Ge3Sn3C2 (Cm)

Ge3Sn3C2 was derived from Ge3Si3C2 (Cm; itself made from Ge by substitution) by replacing Si by Sn.

Structure relaxed by r2SCAN in our DFT code. Relaxed separately: the hybrid HSE06 (our DFT code) and PBEsol (our DFT code).

Computing times, on virtual CPUs of a shared AMD EPYC server
Method | k-points | One run
r2SCAN (our DFT code) | 12×12×6 | 2.9 min on 2 CPUs
PBEsol (our DFT code) | 12×12×6 | 3.1 min on 1 CPU
HSE06 (our DFT code) | 10×10×5 | 98 s on 12 CPUs
One run is the wall time to compute the 8-atom cell from scratch, at fixed geometry with those k-points, plus any analysis of its bands, orbitals and charges, which differs between methods.

The formation energy's elemental references include diamond-cubic C. The hardness isn't simulated, but is estimated as 0.151 times the shear modulus, by Teter's empirical rule. In tests on known covalent crystals, that was typically within 20% of the measured hardness, and at times 50% off. It leaves out the hardening of real samples by alloying, dopants and other defects. HSE06 tends to make a metal's bands too wide and its moments too large, so a GGA is often nearer to measurement. The density of states is a broadened average over interpolated bands, and can be 20% or more from the value at the Fermi level itself.

The crystal is monoclinic (Cm). Its primitive cell in extended XYZ format, in Å:
8
Lattice="6.3231 -1.9148 -0.0331 6.3231 1.9148 -0.0331 -1.1871 0 6.7353" pbc="T T T"
C 0.128 0 0.234
C 9.034 0 1.469
Sn 3.193 0 2.6
Sn -0.225 0 4.905
Sn 9.374 0 6.557
Ge 7.074 0 1.065
Ge 5.733 0 3.156
Ge 2.337 0 5.055

Property | r2SCAN | HSE06 | PBEsol
Formation energy (eV/atom) | 0.575 | 0.626 | 0.570
Volume per atom (Å³) | 20.37 | 20.19 | 20.13
Bulk modulus (GPa) | n/a | n/a | 81
Vickers hardness estimate (GPa) | n/a | n/a | 6.1
Density of states at E_F (states/eV per atom) | 0.11 | 0.08 | 0.14
Shear modulus (GPa) | n/a | n/a | 41

It has no band gap in r2SCAN. It has none in HSE06 either. Local-orbital BLYP in the program SIESTA disagrees on the volume per atom, giving 23.02 Å³.

At 0 K, r2SCAN finds no imaginary vibration at the zone centre. In r2SCAN it is unstable against its elements.